Relaxed structures: LiCaAlF6

In LiCaAlF6, every Ca atom was replaced by Mg, Zn or Sr. Each began in the structure of LiCaAlF6, and the atoms and the lattice relaxed within its symmetry.

LiSrAlF6 (P312), relaxed in PBEsol (VASP):
{"group": "P312", "cell": {"a": 5.075, "c": 5.125}, "sites": [["Al", "1f", "2/3", "1/3", 0.5], ["F", "6l", 0.3848, 0.0286, 0.2968], ["Li", "1d", "1/3", "2/3", 0.5], ["Sr", "1a", 0, 0, 0]]}

LiSrAlF6 (P312), held on the lattice of LiCaAlF6, relaxed in PBEsol (VASP):
{"group": "P312", "cell": {"a": 4.997, "c": 4.826}, "sites": [["Al", "1f", "2/3", "1/3", 0.5], ["F", "6l", 0.3893, 0.0223, 0.2873], ["Li", "1d", "1/3", "2/3", 0.5], ["Sr", "1a", 0, 0, 0]]}
